Relaxed structures: InP

In InP, one In atom in 16 was replaced by B, Fe or Ru. All runs used one cell of 32 atoms, in which the atoms and the lattice relaxed.

InP (F-43m), relaxed in r2SCAN+rVV10:
{"group": "F-43m", "cell": {"a": 5.886}, "sites": [["In", "4a", 0, 0, 0], ["P", "4c", 0.25, 0.25, 0.25]]}

B substituting for In in InP (F-43m), 1 in 16, relaxed in r2SCAN:
{"group": "I-43m", "cell": {"a": 11.634}, "sites": [["B", "2a", 0, 0, 0], ["In", "6b", 0, 0, 0.5], ["In", "24g", 0.0014, 0.2423, 0.7577], ["P", "8c", 0.1028, 0.1028, 0.1028], ["P", "24g", 0.123, 0.3712, 0.3712]]}

B substituting for In in InP (F-43m), 1 in 16, relaxed in PBEsol:
{"group": "I-43m", "cell": {"a": 11.574}, "sites": [["B", "2a", 0, 0, 0], ["In", "6b", 0, 0, 0.5], ["In", "24g", 0.0014, 0.242, 0.758], ["P", "8c", 0.1023, 0.1023, 0.1023], ["P", "24g", 0.1228, 0.3711, 0.3711]]}

B substituting for In in InP (F-43m), 1 in 16, relaxed in r2SCAN+rVV10:
{"group": "I-43m", "cell": {"a": 11.593}, "sites": [["B", "2a", 0, 0, 0], ["In", "6b", 0, 0, 0.5], ["In", "24g", 0.0012, 0.2422, 0.7578], ["P", "8c", 0.1028, 0.1028, 0.1028], ["P", "24g", 0.123, 0.3712, 0.3712]]}

Fe substituting for In in InP (F-43m), 1 in 16, spin-polarized, relaxed in r2SCAN:
{"group": "I-43m", "cell": {"a": 11.749}, "sites": [["Fe", "2a", 0, 0, 0], ["In", "6b", 0, 0, 0.5], ["In", "24g", 0.0005, 0.2475, 0.2475], ["P", "8c", 0.1164, 0.1164, 0.1164], ["P", "24g", 0.1248, 0.374, 0.374]]}

Fe substituting for In in InP (F-43m), 1 in 16, spin-polarized, relaxed in PBEsol:
{"group": "I-43m", "cell": {"a": 11.667}, "sites": [["Fe", "2a", 0, 0, 0], ["In", "6b", 0, 0, 0.5], ["In", "24g", 0.0015, 0.2464, 0.2464], ["P", "8c", 0.1127, 0.1127, 0.1127], ["P", "24g", 0.1252, 0.3739, 0.3739]]}

Fe substituting for In in InP (F-43m), 1 in 16, spin-polarized, relaxed in r2SCAN+rVV10:
{"group": "I-43m", "cell": {"a": 11.707}, "sites": [["Fe", "2a", 0, 0, 0], ["In", "6b", 0, 0, 0.5], ["In", "24g", 0.0006, 0.2475, 0.2475], ["P", "8c", 0.1163, 0.1163, 0.1163], ["P", "24g", 0.1248, 0.374, 0.374]]}

Ru substituting for In in InP (F-43m), 1 in 16, relaxed in r2SCAN:
{"group": "I-43m", "cell": {"a": 11.739}, "sites": [["In", "6b", 0, 0, 0.5], ["In", "24g", 0.0001, 0.2467, 0.2467], ["P", "8c", 0.1122, 0.1122, 0.1122], ["P", "24g", 0.1247, 0.3736, 0.3736], ["Ru", "2a", 0, 0, 0]]}

Ru substituting for In in InP (F-43m), 1 in 16, relaxed in PBEsol:
{"group": "I-43m", "cell": {"a": 11.681}, "sites": [["In", "6b", 0, 0, 0.5], ["In", "24g", 0.0005, 0.2466, 0.2466], ["P", "8c", 0.1116, 0.1116, 0.1116], ["P", "24g", 0.1249, 0.3736, 0.3736], ["Ru", "2a", 0, 0, 0]]}

Ru substituting for In in InP (F-43m), 1 in 16, relaxed in r2SCAN+rVV10:
{"group": "I-43m", "cell": {"a": 11.697}, "sites": [["In", "6b", 0, 0, 0.5], ["In", "24g", 0.0004, 0.2467, 0.2467], ["P", "8c", 0.1123, 0.1123, 0.1123], ["P", "24g", 0.1248, 0.3736, 0.3736], ["Ru", "2a", 0, 0, 0]]}
